Tetragonal MgPb3O4 from first principles

This crystal was built from MgSn3O4 (P4mm; itself made from SnO by substitution) by replacing Sn by Pb.

How was it computed?
The geometry is from rev-vdW-DF2 (VASP, 520 eV cutoff) under symmetry constraints.

Computing times, on virtual CPUs of a shared server
Method | k-points | One run
rev-vdW-DF2 (VASP) | 10×10×4 | 4.1 min on 1 CPU
revTPSS (VASP) | 10×10×4 | 5.3 min on 2 CPUs
One run is the wall time to compute the 8-atom cell from scratch, at fixed geometry with those k-points, plus any analysis of its bands, orbitals and charges, which differs between methods.

Spin-orbit coupling is left out of the properties listed below, though the crystal holds Pb. In rev-vdW-DF2, the valence edge lies off the points of symmetry and was only roughly located, which at times puts the hole mass 10% or more off.

Where are the atoms?
{"space_group": "P4mm (No. 99)", "abc_angstrom": [4.016, 4.016, 9.282], "angles": [90, 90, 90], "sites": [["O", "2c", 0, 0.5, 0.0089], ["O", "2c", 0, 0.5, 0.4661], ["Mg", "1b", 0.5, 0.5, 0.4326], ["Pb", "1a", 0, 0, 0.1402], ["Pb", "1a", 0, 0, 0.5961], ["Pb", "1b", 0.5, 0.5, 0.8813]]}

Mg has 4 O at 2.03 Å; Pb has 4 O at 2.33 to 2.35 Å.

What does the calculation predict?
Property | rev-vdW-DF2
Band gap (eV) | 1.72
Formation energy (eV/atom) | −1.528
Volume per atom (Å³) | 18.71
Harmonic-mean electron mass (m_e) | 0.458
Harmonic-mean hole mass (m_e) | 2.01

In rev-vdW-DF2 the gap is indirect; the valence edge is mainly O p and Pb s; the conduction edge is mainly Pb p.